Relaxed structures: MgCdSe2

Films of MgCdSe2 with (010) faces were cut to different thicknesses. Each has the bulk's composition, and bare surfaces. Indices refer to the conventional cell of the ordered crystal (Cm). On the cubic axes of the simpler crystal in which Mg and Cd aren't told apart, (010) is of the type {110}. The in-plane lattice was held at the bulk's, and all atoms relaxed.

MgCdSe2 (Cm), relaxed in HSE06:
{"group": "Cm", "cell": {"a": 14.187, "b": 4.284, "c": 7.391, "beta": 100.13}, "sites": [["Cd", "2a", 0.0026, 0.5, 0.5034], ["Cd", "2a", 0.2502, 0.5, 0.2462], ["Mg", "2a", 0.0002, 0, 0.0002], ["Mg", "2a", 0.2525, 0, 0.7533], ["Se", "2a", 0.0596, 0.5, 0.1797], ["Se", "2a", 0.0681, 0, 0.6985], ["Se", "2a", 0.3123, 0, 0.4438], ["Se", "2a", 0.3156, 0.5, 0.9302]]}

MgCdSe2 (Cm), relaxed in r2SCAN+rVV10:
{"group": "Cm", "cell": {"a": 14.106, "b": 4.259, "c": 7.349, "beta": 100.15}, "sites": [["Cd", "2a", 0.0026, 0.5, 0.5033], ["Cd", "2a", 0.2503, 0.5, 0.2458], ["Mg", "2a", 0.0002, 0, 0.0006], ["Mg", "2a", 0.2524, 0, 0.7534], ["Se", "2a", 0.0596, 0.5, 0.1797], ["Se", "2a", 0.0681, 0, 0.6989], ["Se", "2a", 0.3122, 0, 0.4438], ["Se", "2a", 0.3157, 0.5, 0.9297]]}

The (010) surface of MgCdSe2 (Cm), 4.3 Å film, relaxed in HSE06:
16
Lattice="7.3913 0.0047 0 -2.5055 13.9634 0 0 0 15.1301" pbc="T T F"
Se 3.449 2.483 6.254
Se 0.963 5.919 6.319
Se 3.502 12.967 6.309
Se -1.394 9.426 6.371
Cd 3.857 0.113 7.221
Mg 1.419 3.619 7.211
Mg -1.048 7.103 7.25
Cd 3.869 10.59 7.275
Mg 0.205 0.122 7.88
Cd 5.121 3.608 7.855
Cd 2.605 7.095 7.909
Mg 0.167 10.601 7.919
Se -0.141 2.445 8.76
Se 4.755 5.985 8.821
Se -0.289 12.901 8.811
Se 2.196 9.465 8.876

The (010) surface of MgCdSe2 (Cm), 4.3 Å film, relaxed in PBEsol:
16
Lattice="7.3343 0.0012 0 -2.4928 13.8768 0 0 0 15.1301" pbc="T T F"
Se 3.426 2.448 6.243
Se 0.956 5.886 6.279
Se -1.397 9.378 6.342
Se 3.446 12.867 6.311
Mg 1.425 3.614 7.246
Cd 3.826 0.113 7.262
Mg -1.041 7.065 7.262
Cd 3.839 10.516 7.301
Cd 5.086 3.577 7.83
Mg 0.205 0.127 7.869
Cd 2.58 7.051 7.868
Mg 0.179 10.552 7.884
Se -0.15 2.44 8.788
Se 4.692 5.928 8.82
Se 2.179 9.386 8.887
Se -0.29 12.825 8.851

The (010) surface of MgCdSe2 (Cm), 4.3 Å film, relaxed in r2SCAN:
16
Lattice="7.3829 0.005 0 -2.502 13.9428 0 0 0 15.1301" pbc="T T F"
Se 3.441 2.476 6.246
Se 0.958 5.907 6.309
Se 3.495 12.946 6.315
Se -1.393 9.413 6.369
Cd 3.855 0.119 7.241
Mg 1.424 3.618 7.218
Mg -1.045 7.093 7.248
Cd 3.868 10.573 7.29
Cd 5.119 3.602 7.841
Mg 0.206 0.121 7.882
Cd 2.604 7.09 7.889
Mg 0.173 10.59 7.912
Se -0.142 2.442 8.761
Se 4.746 5.975 8.815
Se -0.293 12.879 8.821
Se 2.19 9.447 8.884

The (010) surface of MgCdSe2 (Cm), 6.4 Å film, relaxed in HSE06:
24
Lattice="7.3913 0.0047 0 -2.5055 13.9634 0 0 0 17.2598" pbc="T T F"
Se 3.608 2.626 6.323
Se 1.12 6.013 6.335
Se -1.201 9.529 6.397
Se 3.699 13.12 6.382
Mg 1.345 3.577 6.847
Cd 3.87 0.122 6.877
Mg -1.089 7.071 6.852
Cd 3.901 10.598 6.884
Se -0.112 2.496 8.63
Cd 4.709 3.369 8.63
Se 4.8 6.05 8.63
Cd 2.21 6.801 8.63
Se 2.276 9.489 8.63
Mg -0.169 10.322 8.63
Se -0.22 12.929 8.63
Mg 4.744 13.863 8.63
Cd 3.87 0.122 10.383
Mg 1.345 3.578 10.412
Mg -1.089 7.071 10.408
Cd 3.901 10.598 10.376
Se 3.608 2.626 10.937
Se 1.12 6.013 10.926
Se -1.201 9.529 10.863
Se 3.699 13.119 10.878

The (010) surface of MgCdSe2 (Cm), 6.4 Å film, relaxed in PBEsol:
24
Lattice="7.3343 0.0012 0 -2.4928 13.8768 0 0 0 17.2598" pbc="T T F"
Se 3.608 2.61 6.317
Se 1.13 5.994 6.321
Se -1.198 9.484 6.384
Se 3.664 13.028 6.372
Cd 3.859 0.132 6.929
Mg 1.344 3.56 6.866
Mg -1.09 7.028 6.871
Cd 3.873 10.534 6.941
Se -0.134 2.483 8.63
Cd 4.648 3.33 8.63
Se 4.732 5.99 8.63
Cd 2.161 6.73 8.63
Se 2.243 9.399 8.63
Mg -0.191 10.248 8.63
Se -0.233 12.849 8.63
Mg 4.678 13.767 8.63
Cd 3.859 0.131 10.331
Cd 3.873 10.535 10.319
Mg 1.345 3.56 10.393
Mg -1.09 7.028 10.39
Se 3.608 2.61 10.943
Se 1.13 5.994 10.94
Se -1.198 9.484 10.877
Se 3.664 13.028 10.887

The (010) surface of MgCdSe2 (Cm), 6.4 Å film, relaxed in r2SCAN:
24
Lattice="7.3829 0.005 0 -2.502 13.9428 0 0 0 17.2598" pbc="T T F"
Se 3.608 2.626 6.317
Se 1.115 6.004 6.327
Se -1.198 9.515 6.398
Se 3.701 13.103 6.385
Mg 1.344 3.573 6.843
Mg -1.095 7.058 6.848
Cd 3.876 0.129 6.9
Cd 3.903 10.586 6.908
Se -0.11 2.497 8.63
Cd 4.698 3.359 8.63
Se 4.791 6.04 8.63
Cd 2.196 6.776 8.63
Se 2.265 9.463 8.63
Mg -0.17 10.304 8.63
Se -0.225 12.905 8.63
Mg 4.742 13.85 8.63
Cd 3.876 0.129 10.36
Mg 1.343 3.572 10.418
Mg -1.095 7.058 10.412
Cd 3.903 10.586 10.352
Se 3.608 2.626 10.943
Se 1.115 6.004 10.933
Se -1.198 9.515 10.862
Se 3.701 13.104 10.875

The (010) surface of MgCdSe2 (Cm), 8.5 Å film, relaxed in HSE06:
32
Lattice="7.3913 0.0047 0 -2.5055 13.9634 0 0 0 19.3895" pbc="T T F"
Se 3.618 2.616 6.277
Se 1.115 6.002 6.291
Se -1.229 9.524 6.347
Se 3.685 13.121 6.331
Cd 3.904 0.149 6.996
Mg 1.428 3.617 6.993
Mg -1.027 7.11 6.984
Cd 3.926 10.638 6.99
Cd 2.318 6.879 8.443
Cd 4.833 3.41 8.457
Mg -0.137 10.378 8.478
Mg 4.793 13.897 8.49
Se -0.048 2.51 8.725
Se 4.85 6.07 8.722
Se 2.293 9.533 8.697
Se -0.195 12.956 8.7
Se 3.545 2.551 10.692
Se 1.058 5.974 10.689
Se -1.301 9.491 10.665
Se 3.597 13.052 10.667
Mg 1.116 3.396 10.912
Mg 6.045 6.915 10.899
Cd 3.58 10.391 10.932
Cd 1.066 13.86 10.947
Mg 0.226 0.128 12.406
Cd 5.179 3.656 12.4
Cd 2.651 7.13 12.393
Mg 0.175 10.599 12.396
Se 0.024 2.543 13.042
Se 4.937 6.14 13.059
Se 2.365 9.597 13.113
Se -0.138 12.984 13.098

The (010) surface of MgCdSe2 (Cm), 8.5 Å film, relaxed in PBEsol:
32
Lattice="7.3343 0.0012 0 -2.4928 13.8768 0 0 0 19.3895" pbc="T T F"
Se 3.611 2.593 6.283
Se 1.125 5.978 6.281
Se -1.234 9.473 6.325
Se 3.635 13.024 6.322
Mg -1.011 7.073 7.031
Cd 3.9 10.575 7.049
Cd 3.89 0.16 7.065
Mg 1.442 3.613 7.057
Cd 2.292 6.83 8.436
Cd 4.788 3.373 8.465
Mg -0.15 10.316 8.457
Mg 4.729 13.8 8.482
Se 4.79 6.009 8.741
Se 2.267 9.458 8.716
Se -0.204 12.88 8.73
Se -0.062 2.491 8.756
Se -1.309 9.43 10.634
Se 3.543 12.948 10.648
Se 3.513 2.52 10.674
Se 1.042 5.942 10.659
Mg 1.096 3.377 10.933
Mg 5.976 6.862 10.908
Cd 3.542 10.311 10.925
Cd 1.046 13.769 10.953
Cd 5.147 3.636 12.341
Cd 2.643 7.098 12.324
Mg 0.196 10.551 12.333
Mg 0.235 0.135 12.359
Se 0.012 2.535 13.064
Se 4.881 6.086 13.068
Se 2.365 9.532 13.106
Se -0.122 12.917 13.108

The (010) surface of MgCdSe2 (Cm), 8.5 Å film, relaxed in r2SCAN:
32
Lattice="7.3829 0.005 0 -2.502 13.9428 0 0 0 19.3895" pbc="T T F"
Se 3.618 2.616 6.271
Se 1.111 5.993 6.284
Se 3.684 13.106 6.336
Se -1.228 9.51 6.35
Cd 3.91 0.16 7.024
Mg 1.429 3.613 6.991
Mg -1.03 7.096 6.98
Cd 3.929 10.628 7.016
Cd 2.311 6.859 8.442
Cd 4.825 3.4 8.459
Mg -0.137 10.361 8.479
Mg 4.787 13.88 8.494
Se -0.046 2.508 8.724
Se 4.843 6.061 8.725
Se 2.285 9.512 8.704
Se -0.199 12.933 8.704
Se 3.536 2.54 10.685
Se 1.052 5.961 10.685
Se -1.297 9.479 10.665
Se 3.592 13.032 10.665
Mg 1.114 3.389 10.911
Mg 6.038 6.909 10.895
Cd 3.574 10.372 10.93
Cd 1.06 13.831 10.947
Mg 0.221 0.125 12.41
Cd 5.18 3.657 12.374
Cd 2.659 7.131 12.365
Mg 0.178 10.584 12.398
Se 0.023 2.539 13.039
Se 4.935 6.134 13.054
Se 2.367 9.587 13.119
Se -0.14 12.964 13.105

The (010) surface of MgCdSe2 (Cm), 10.6 Å film, relaxed in HSE06:
40
Lattice="7.3913 0.0047 0 -2.5055 13.9634 0 0 0 21.5192" pbc="T T F"
Se 3.648 2.647 6.288
Se 1.157 6.031 6.302
Se -1.171 9.555 6.379
Se 3.73 13.153 6.36
Cd 3.928 0.168 6.936
Mg 1.431 3.627 6.927
Mg -1.007 7.121 6.923
Cd 3.964 10.654 6.936
Cd 4.814 3.417 8.52
Cd 2.31 6.869 8.514
Se -0.056 2.517 8.644
Se 4.857 6.081 8.644
Se 2.314 9.533 8.616
Mg -0.119 10.374 8.558
Se -0.187 12.958 8.618
Mg 4.797 13.902 8.563
Se 3.567 2.585 10.76
Mg 1.11 3.412 10.76
Se 1.09 5.999 10.76
Mg 6.058 6.923 10.76
Se -1.246 9.512 10.76
Cd 3.623 10.399 10.76
Se 3.645 13.079 10.76
Cd 1.095 13.878 10.76
Se -0.056 2.517 12.875
Se 4.857 6.081 12.875
Se 2.314 9.533 12.903
Se -0.187 12.958 12.901
Cd 4.814 3.417 12.999
Cd 2.31 6.869 13.006
Mg -0.119 10.374 12.962
Mg 4.797 13.902 12.957
Cd 3.928 0.168 14.583
Mg 1.431 3.627 14.592
Mg -1.007 7.121 14.596
Cd 3.964 10.654 14.584
Se -1.171 9.555 15.14
Se 3.648 2.647 15.232
Se 1.157 6.031 15.217
Se 3.73 13.153 15.159

The (010) surface of MgCdSe2 (Cm), 10.6 Å film, relaxed in PBEsol:
40
Lattice="7.3343 0.0012 0 -2.4928 13.8768 0 0 0 21.5192" pbc="T T F"
Se 3.647 2.627 6.295
Se 1.174 6.016 6.3
Se -1.164 9.513 6.375
Se 3.691 13.058 6.36
Cd 3.918 0.179 7.003
Mg 1.442 3.621 6.971
Mg -0.994 7.086 6.963
Cd 3.942 10.592 7.005
Cd 4.761 3.38 8.534
Cd 2.276 6.815 8.526
Se 2.291 9.455 8.639
Mg -0.131 10.309 8.565
Se -0.193 12.883 8.639
Mg 4.735 13.806 8.569
Se -0.075 2.501 8.653
Se 4.795 6.021 8.653
Se 3.543 2.561 10.76
Mg 1.09 3.386 10.76
Se 1.079 5.967 10.76
Mg 5.987 6.868 10.76
Se -1.251 9.453 10.76
Cd 3.584 10.325 10.76
Se 3.597 12.98 10.76
Cd 1.079 13.791 10.76
Se -0.075 2.502 12.866
Se 4.795 6.021 12.866
Se 2.291 9.455 12.881
Se -0.193 12.883 12.88
Cd 4.761 3.38 12.986
Cd 2.276 6.815 12.993
Mg -0.131 10.309 12.954
Mg 4.735 13.806 12.951
Cd 3.918 0.179 14.516
Mg 1.442 3.621 14.548
Cd 3.942 10.592 14.514
Mg -0.993 7.086 14.556
Se -1.164 9.513 15.144
Se 3.647 2.627 15.225
Se 1.174 6.016 15.219
Se 3.692 13.058 15.159

The (010) surface of MgCdSe2 (Cm), 10.6 Å film, relaxed in r2SCAN:
40
Lattice="7.3829 0.005 0 -2.502 13.9428 0 0 0 21.5192" pbc="T T F"
Se 3.649 2.647 6.285
Se 1.155 6.023 6.298
Se -1.168 9.542 6.383
Se 3.73 13.137 6.366
Mg 1.432 3.623 6.926
Mg -1.009 7.109 6.92
Cd 3.933 0.177 6.965
Cd 3.967 10.645 6.962
Cd 4.805 3.408 8.523
Cd 2.302 6.851 8.516
Se -0.054 2.515 8.645
Se 4.85 6.072 8.645
Se 2.307 9.514 8.623
Mg -0.12 10.357 8.561
Se -0.191 12.935 8.624
Mg 4.793 13.886 8.567
Se 3.561 2.58 10.76
Mg 1.107 3.406 10.76
Se 1.083 5.987 10.76
Mg 6.045 6.912 10.76
Se -1.242 9.496 10.76
Cd 3.621 10.381 10.76
Se 3.645 13.061 10.76
Cd 1.098 13.855 10.76
Se -0.054 2.515 12.875
Se 4.85 6.072 12.875
Se 2.307 9.514 12.896
Se -0.191 12.935 12.895
Cd 4.805 3.408 12.996
Cd 2.302 6.851 13.003
Mg -0.12 10.357 12.958
Mg 4.793 13.886 12.952
Cd 3.933 0.177 14.554
Mg 1.432 3.623 14.593
Mg -1.009 7.109 14.599
Cd 3.967 10.645 14.557
Se -1.168 9.542 15.137
Se 3.649 2.647 15.234
Se 1.155 6.023 15.221
Se 3.73 13.137 15.154

The (010) surface of MgCdSe2 (Cm), 10.6 Å film, relaxed in r2SCAN+rVV10:
40
Lattice="7.3484 0.0039 0 -2.4924 13.8849 0 0 0 21.5192" pbc="T T F"
Se 3.642 2.639 6.288
Se 1.157 6.004 6.298
Se -1.161 9.508 6.383
Se 3.715 13.086 6.37
Mg 1.424 3.607 6.927
Mg -1.01 7.078 6.92
Cd 3.916 0.178 6.985
Cd 3.945 10.601 6.98
Cd 4.779 3.391 8.532
Cd 2.285 6.816 8.523
Se 2.293 9.47 8.634
Mg -0.124 10.31 8.565
Se -0.194 12.878 8.634
Mg 4.765 13.827 8.572
Se -0.055 2.506 8.65
Se 4.825 6.045 8.651
Se 3.545 2.567 10.76
Mg 1.1 3.39 10.76
Se 1.076 5.962 10.76
Mg 6.012 6.883 10.76
Se -1.237 9.458 10.76
Cd 3.601 10.336 10.76
Se 3.626 13.005 10.76
Cd 1.091 13.793 10.76
Se -0.055 2.506 12.869
Se 4.825 6.045 12.868
Se 2.293 9.47 12.886
Se -0.194 12.878 12.885
Mg 4.765 13.827 12.948
Cd 4.779 3.391 12.988
Cd 2.285 6.816 12.996
Mg -0.124 10.31 12.955
Cd 3.916 0.178 14.534
Cd 3.945 10.601 14.539
Mg 1.424 3.607 14.592
Mg -1.01 7.078 14.599
Se -1.161 9.508 15.136
Se 3.715 13.086 15.149
Se 3.642 2.639 15.231
Se 1.157 6.004 15.221
